Trigonal Sc5Al3N8 from first principles

The starting structure is that of ScN (Fm-3m), with 3/8 of the Sc replaced by Al in one ordered arrangement.

How was it computed?
r2SCAN: meta-GGA DFT (VASP), gave the structure
PBEsol: plane-wave DFT (Quantum ESPRESSO), relaxed for itself
SevenNet-l3i5+D3(BJ): machine-learned potential, relaxed for itself

Computing times, on virtual CPUs of a shared AMD EPYC server
Method | k-points | One run
r2SCAN (VASP) | 10×10×10 | not given
PBEsol (Quantum ESPRESSO) | 10×10×10 | 3.4 min on 12 CPUs
SevenNet-l3i5+D3(BJ) | n/a | 1.4 s on 1 CPU
One run is the wall time to compute the 16-atom cell from scratch, at fixed geometry with those k-points, plus any analysis of its bands, orbitals and charges, which differs between methods.

Where are the atoms?
The crystal is trigonal (R-3m). Its primitive cell in fractional coordinates:
a, b, c = 3.079, 3.079, 20.069 Å; α, β, γ = 90°, 94.4°, 120°
N 0.8808 0.4404 0.3211
N 0.1258 0.0629 0.1887
N 0.3708 0.6854 0.0563
N 0.6292 0.3146 0.9437
N 0.8742 0.9371 0.8113
N 0.1192 0.5596 0.6789
N 0.3775 0.1888 0.5663
N 0.6225 0.8112 0.4337
Al 0.2516 0.1258 0.3774
Al 0 0 0
Al 0.7484 0.8742 0.6226
Sc 0.5033 0.7516 0.2549
Sc 0.7483 0.3742 0.1225
Sc 0.2517 0.6258 0.8775
Sc 0.4967 0.2484 0.7451
Sc 0 0.5 0.5

What does the calculation predict?
Property | r2SCAN | PBEsol | SevenNet-l3i5+D3(BJ)
Band gap (eV) | 0.81 | 0.36 | n/a
Formation energy (eV/atom) | −1.864 | −1.765 | −1.778
Volume per atom (Å³) | 10.25 | 10.09 | 10.05
Bulk modulus (GPa) | n/a | n/a | 216
Harmonic-mean electron mass (m_e) | 0.360 | 0.315 | n/a
Harmonic-mean hole mass (m_e) | 0.45 | 0.45 | n/a

In r2SCAN the gap is indirect; the valence edge is mainly N p; the conduction edge is mainly Sc d.

What is known of its stability?
At 0 K, SevenNet-l3i5+D3(BJ) finds no imaginary vibration in a supercell of 64 atoms.